Relaxed structures: Pt6AuCu5

Films of Pt6AuCu5 were cut with (001) or (010) faces. Each has the bulk's composition, and bare surfaces. Indices refer to the conventional cell of the ordered crystal (Immm). On the tetragonal axes of the simpler crystal in which Cu and Au aren't told apart, (001) is of the type {110} and (010) is of the type {001}. The in-plane lattice was held at the bulk's, and all atoms relaxed.

Pt6AuCu5 (Immm), relaxed in PBEsol:
{"group": "Immm", "cell": {"a": 3.888, "b": 7.294, "c": 11.627}, "sites": [["Au", "2c", 0, 0, 0.5], ["Cu", "2b", 0, 0.5, 0.5], ["Cu", "4i", 0, 0, 0.1735], ["Cu", "4j", 0, 0.5, 0.1639], ["Pt", "4g", 0, 0.2315, 0], ["Pt", "8l", 0, 0.2606, 0.3308]]}

The (001) surface of Pt6AuCu5 (Immm), 11.6 Å film, relaxed in r2SCAN:
24
Lattice="3.9063 0 0 0 7.36 0 0 0 22.8473" pbc="T T F"
Cu 1.953 3.68 6.531
Cu 1.953 0 6.635
Pt 0 2.015 6.578
Pt 0 5.345 6.578
Au 0 0 8.446
Pt 1.953 1.964 8.521
Pt 1.953 5.396 8.521
Cu 0 3.68 8.576
Cu 1.953 0 10.43
Pt 0 1.888 10.488
Cu 1.953 3.68 10.519
Pt 0 5.472 10.488
Cu 0 0 12.328
Pt 1.953 1.792 12.359
Cu 0 3.68 12.417
Pt 1.953 5.568 12.359
Cu 1.953 0 14.271
Pt 0 1.716 14.327
Pt 0 5.643 14.327
Au 1.953 3.68 14.401
Cu 0 3.68 16.213
Cu 0 0 16.317
Pt 1.953 1.665 16.269
Pt 1.953 5.695 16.269

The (001) surface of Pt6AuCu5 (Immm), 11.6 Å film, relaxed in PBEsol:
24
Lattice="3.8876 0 0 0 7.294 0 0 0 22.8473" pbc="T T F"
Cu 1.944 3.647 6.546
Cu 1.944 0 6.647
Pt 0 1.976 6.598
Pt 0 5.318 6.598
Au 0 0 8.474
Pt 1.944 1.943 8.527
Pt 1.944 5.351 8.527
Cu 0 3.647 8.572
Cu 1.944 0 10.43
Pt 0 1.876 10.491
Cu 1.944 3.647 10.523
Pt 0 5.418 10.491
Cu 0 0 12.324
Pt 1.944 1.771 12.356
Cu 0 3.647 12.418
Pt 1.944 5.523 12.356
Cu 1.944 0 14.275
Pt 0 1.704 14.32
Pt 0 5.59 14.32
Au 1.944 3.647 14.373
Pt 1.944 1.671 16.249
Cu 0 3.647 16.2
Pt 1.944 5.623 16.249
Cu 0 0 16.301

The (010) surface of Pt6AuCu5 (Immm), 10.9 Å film, relaxed in r2SCAN:
36
Lattice="11.6766 0 0 0 3.9063 0 0 0 23.787" pbc="T T F"
Pt 4.023 0 6.618
Pt 7.653 0 6.618
Pt 5.838 1.953 6.674
Au 0 1.953 8.007
Cu 1.93 0 8.186
Cu 9.746 0 8.186
Cu 3.746 1.953 8.252
Cu 7.931 1.953 8.252
Cu 5.838 0 8.395
Pt 3.818 0 10.029
Pt 7.859 0 10.029
Pt 5.838 1.953 10.027
Pt 0 0 10.062
Pt 1.917 1.953 10.067
Pt 9.76 1.953 10.067
Cu 1.922 0 11.894
Au 5.838 0 11.894
Cu 9.755 0 11.894
Cu 0 1.953 11.894
Cu 3.813 1.953 11.894
Cu 7.864 1.953 11.894
Pt 0 0 13.725
Pt 1.917 1.953 13.721
Pt 9.76 1.953 13.721
Pt 3.818 0 13.758
Pt 7.859 0 13.758
Pt 5.838 1.953 13.76
Cu 5.838 0 15.392
Cu 3.746 1.953 15.535
Cu 7.931 1.953 15.535
Cu 1.93 0 15.601
Cu 9.746 0 15.601
Au 0 1.953 15.78
Pt 5.838 1.953 17.113
Pt 4.023 0 17.169
Pt 7.653 0 17.169

The (010) surface of Pt6AuCu5 (Immm), 10.9 Å film, relaxed in PBEsol:
36
Lattice="11.6271 0 0 0 3.8876 0 0 0 23.787" pbc="T T F"
Pt 4.009 0 6.666
Pt 7.618 0 6.666
Pt 5.814 1.944 6.722
Au 0 1.944 8.056
Cu 1.915 0 8.213
Cu 9.712 0 8.213
Cu 3.721 1.944 8.281
Cu 7.906 1.944 8.281
Cu 5.814 0 8.426
Pt 3.802 0 10.044
Pt 7.825 0 10.044
Pt 5.814 1.944 10.041
Pt 0 0 10.078
Pt 1.91 1.944 10.088
Pt 9.717 1.944 10.088
Cu 1.916 0 11.894
Au 5.814 0 11.894
Cu 9.711 0 11.894
Cu 0 1.944 11.894
Cu 3.808 1.944 11.894
Cu 7.819 1.944 11.894
Pt 0 0 13.709
Pt 3.802 0 13.743
Pt 7.825 0 13.743
Pt 1.91 1.944 13.699
Pt 5.814 1.944 13.746
Pt 9.717 1.944 13.699
Cu 5.814 0 15.361
Cu 3.721 1.944 15.506
Cu 7.906 1.944 15.506
Cu 1.915 0 15.574
Cu 9.712 0 15.574
Au 0 1.944 15.731
Pt 4.009 0 17.121
Pt 7.618 0 17.121
Pt 5.814 1.944 17.065
